Relaxed structures: Zr2TaSe6

Sheets with different numbers of layers were taken from layered Zr2TaSe6, stacked as in the bulk. Each sheet stands free in vacuum, and its atoms and in-plane lattice relaxed.

Zr2TaSe6 (C2/m), relaxed in rVV10:
{"group": "C2/m", "cell": {"a": 16.642, "b": 3.712, "c": 7.692, "beta": 105.78}, "sites": [["Se", "4i", 0.0044, 0.5, 0.7566], ["Se", "4i", 0.164, 0, 0.0722], ["Se", "4i", 0.1645, 0, 0.5878], ["Ta", "2a", 0, 0, 0], ["Zr", "4i", 0.1659, 0.5, 0.3321]]}

A sheet of Zr2TaSe6 (C2/m), 1 layer, relaxed in r2SCAN+D3(BJ):
9
Lattice="9.7601 -0.0007 0 -0.693 3.6128 0 0 0 16.2957" pbc="T T F"
Se 4.185 0.803 6.526
Se 0.62 1.992 6.575
Se 7.055 3.226 6.554
Ta 0 0 8.148
Zr 2.779 2.406 8.14
Zr 6.288 1.206 8.156
Se 2.012 0.386 9.742
Se 8.447 1.62 9.721
Se 4.882 2.809 9.769

A sheet of Zr2TaSe6 (C2/m), 1 layer, relaxed in rVV10:
9
Lattice="9.8496 -0.0018 0 -0.6998 3.648 0 0 0 16.2957" pbc="T T F"
Se 4.222 0.81 6.498
Se 0.631 2.012 6.543
Se 7.113 3.256 6.524
Ta 0 0 8.148
Zr 2.806 2.429 8.142
Zr 6.343 1.217 8.153
Se 2.037 0.391 9.772
Se 8.519 1.634 9.752
Se 4.928 2.836 9.798

A sheet of Zr2TaSe6 (C2/m), 2 layers, relaxed in r2SCAN+D3(BJ):
18
Lattice="9.7544 0.0005 0 -0.6921 3.6083 0 0 0 22.6611" pbc="T T F"
Se 4.187 0.803 6.528
Se 0.622 1.99 6.583
Se 7.06 3.225 6.557
Zr 2.78 2.404 8.143
Ta 0.003 0.001 8.163
Zr 6.289 1.206 8.157
Se 2.015 0.386 9.747
Se 8.438 1.619 9.73
Se 4.881 2.807 9.769
Se 6.189 1.187 12.931
Se 2.858 2.419 12.914
Se 9.054 3.607 12.893
Zr 2.093 0.401 14.518
Zr 8.338 1.599 14.504
Ta 4.869 2.805 14.498
Se 4.251 0.815 16.078
Se 0.686 2.002 16.133
Se 6.875 3.189 16.104

A sheet of Zr2TaSe6 (C2/m), 2 layers, relaxed in rVV10:
18
Lattice="9.8492 -0.0007 0 -0.6993 3.6458 0 0 0 22.6611" pbc="T T F"
Se 4.227 0.811 6.487
Se 0.634 2.012 6.539
Se 7.124 3.257 6.514
Zr 6.35 1.218 8.141
Zr 2.81 2.429 8.133
Ta 0.005 0.001 8.151
Se 2.041 0.392 9.767
Se 8.516 1.634 9.75
Se 4.932 2.836 9.786
Se 6.252 1.199 12.911
Se 2.878 2.442 12.894
Se 9.138 3.643 12.875
Zr 2.109 0.405 14.528
Zr 8.419 1.615 14.521
Ta 4.914 2.833 14.51
Se 4.286 0.822 16.122
Se 6.945 3.222 16.147
Se 0.692 2.023 16.174
